Orthorhombic PtHg4Cu3 from first principles

PtHg4Cu3 was modelled from NiAu4Cu3 (Pmmm) by replacing Ni by Pt, then replacing Au by Hg.

How was it computed?
r2SCAN: meta-GGA DFT (our DFT code), gave the structure
HSE06: hybrid DFT (our DFT code), relaxed for itself
PBEsol: plane-wave DFT (our DFT code), relaxed for itself

Computing times, on virtual CPUs of a shared AMD EPYC server
Method | k-points | One run
r2SCAN (our DFT code) | 11×10×5 | 1.8 min on 1 CPU
r2SCAN (VASP) | 11×10×5 | not given
PBEsol (our DFT code) | 11×10×5 | 73 s on 1 CPU
r2SCAN-L (VASP) | 11×10×5 | not given
r2SCAN+SOC (our DFT code) | 11×10×5 | 62 s on 4 CPUs
HSE06 (our DFT code) | 9×8×4 | 47 s on 8 CPUs
One run is the wall time to compute the 8-atom cell from scratch, at fixed geometry with those k-points, plus any analysis of its bands, orbitals and charges, which differs between methods.

A machine-learned potential finds that this structure, once disturbed, distorts and gains at least 13 meV per atom. HSE06 tends to make a metal's bands too wide and its moments too large, so a GGA is often nearer to measurement. The density of states is a broadened average over interpolated bands, and can be 20% or more from the value at the Fermi level itself.

Where are the atoms?
The crystal is orthorhombic (Pmmm). Its primitive cell in JSON:
{"lattice_angstrom": [[3.5384, 0.0, 0.0], [0.0, 4.3213, 0.0], [0.0, 0.0, 8.6929]], "species": ["Pt", "Cu", "Cu", "Cu", "Hg", "Hg", "Hg", "Hg"], "fractional": [[0.0, 0.0, 0.0], [0.0, 0.0, 0.5], [0.0, 0.5, 0.251], [0.0, 0.5, 0.749], [0.5, 0.5, 0.0], [0.5, 0.5, 0.5], [0.5, 0.0, 0.2594], [0.5, 0.0, 0.7406]]}

What is known of its stability?
At 0 K, PBEsol finds no imaginary vibration at the zone centre, though the machine-learned potential PET-OMAD-S finds it unstable, with imaginary vibration in a supercell of 32 atoms (down to 36i cm⁻¹). In r2SCAN it is unstable against its elements.

What does the calculation predict?
Property | r2SCAN | HSE06 | PBEsol
Formation energy (eV/atom) | 0.139 | 0.011 | 0.082
Volume per atom (Å³) | 16.61 | 16.84 | 16.18
Bulk modulus (GPa) | n/a | n/a | 132
Density of states at E_F (states/eV per atom) | 0.28 | 0.25 | 0.29
Highest phonon at Γ (cm⁻¹) | n/a | n/a | 159

It has no band gap in r2SCAN. It has none in HSE06 either.